Relaxed structures: Tl2CrFeF6

One point defect at a time was put into Tl2CrFeF6: F interstitial; Fe interstitial; Li interstitial. The perfect cell has 30 atoms. Its lattice was held, and the atoms relaxed.

Tl2CrFeF6 (I4/mmm), spin-polarized, relaxed in PBEsol (Quantum ESPRESSO):
{"group": "I4/mmm", "cell": {"a": 5.79, "c": 8.879}, "sites": [["Cr", "2b", 0, 0, 0.5], ["F", "4e", 0, 0, 0.2177], ["F", "8h", 0.2396, 0.2396, 0.5], ["Fe", "2a", 0, 0, 0], ["Tl", "4d", 0, 0.5, 0.25]]}

A neutral F interstitial in Tl2CrFeF6 (I4/mmm), 30-atom cell, spin-polarized, relaxed in PBEsol (Quantum ESPRESSO):
31
Lattice="0 5.7904 0 5.7904 0 0 -2.8952 2.8952 -13.3185" pbc="T T T"
F 1.64 7.346 -13.306
Fe -2.649 3.057 -12.987
F 1.6 4.538 -13.042
Cr 0.249 5.955 -12.998
F -1.168 7.306 -13.042
F -1.07 4.636 -12.458
F 2.951 2.867 -11.061
Tl 0.147 2.947 -10.921
Tl 3.031 5.853 -10.921
F 0.225 5.931 -10.615
Cr 2.954 2.87 -8.752
F -1.431 4.275 -8.771
F 1.545 4.256 -8.72
Fe 0.064 5.77 -8.731
F -1.45 7.251 -8.72
F 1.56 7.266 -8.657
Tl -0.015 2.778 -6.696
F -0.006 5.7 -6.709
Tl 2.862 5.691 -6.696
F 2.815 2.73 -6.482
F 4.33 4.246 -4.821
F 4.348 1.219 -4.694
F 1.303 4.264 -4.694
Cr -0.088 5.618 -4.703
F 1.282 1.198 -4.608
Fe 2.813 2.729 -4.564
F -0.257 5.449 -2.893
F 2.823 2.739 -2.691
Tl -0.14 2.825 -2.276
Tl 2.91 5.567 -2.276
F 0.95 0.866 -1.227

A neutral Fe interstitial in Tl2CrFeF6 (I4/mmm), 30-atom cell, spin-polarized, relaxed in PBEsol (Quantum ESPRESSO):
31
Lattice="0 5.7904 0 5.7904 0 0 -2.8952 2.8952 -13.3185" pbc="T T T"
F 2.355 3.113 -11.518
Fe -1.769 4.13 -11.405
Tl 2.345 6.156 -11.296
Tl -0.189 7.86 -11.107
F -0.238 5.082 -10.67
Cr 2.906 2.692 -8.761
F 1.526 4.082 -8.757
Fe 0.001 5.53 -8.762
F 1.533 7.068 -8.772
F -1.499 7.081 -8.719
F -1.562 4.115 -8.639
F 0.06 5.755 -6.828
Tl 0.054 2.837 -6.648
Tl 2.942 5.723 -6.636
F 2.947 2.857 -6.421
F 1.486 1.474 -4.483
F 4.504 1.48 -4.471
Fe 2.989 2.967 -4.488
F 1.494 4.477 -4.501
F 4.493 4.467 -4.512
Cr 0.095 5.867 -4.459
F 3 3.05 -2.537
Tl 0.154 3.119 -2.382
Tl 3.04 6.004 -2.375
F 0.351 6.201 -2.053
F 4.438 4.629 -0.448
F 4.518 1.869 -0.326
Cr 3.106 3.208 -0.27
F 1.605 4.479 -0.296
Fe 0.173 0.319 -0.076
F 1.837 1.731 -0.088

A neutral Li interstitial in Tl2CrFeF6 (I4/mmm), 30-atom cell, spin-polarized, relaxed in PBEsol (Quantum ESPRESSO):
{"group": "Immm", "cell": {"a": 5.79, "b": 5.79, "c": 26.637}, "sites": [["Cr", "2c", 0, 0, 0.5], ["Cr", "4i", 0, 0, 0.1692], ["F", "4i", 0, 0, 0.0733], ["F", "4i", 0, 0, 0.2586], ["F", "4i", 0, 0, 0.4062], ["F", "8n", 0.2432, 0.2789, 0], ["F", "16o", 0.2399, 0.2374, 0.1684], ["Fe", "2a", 0, 0, 0], ["Fe", "4i", 0, 0, 0.3322], ["Li", "2d", 0, 0.5, 0], ["Tl", "4j", 0, 0.5, 0.1026], ["Tl", "4j", 0, 0.5, 0.2523], ["Tl", "4j", 0, 0.5, 0.4154]]}
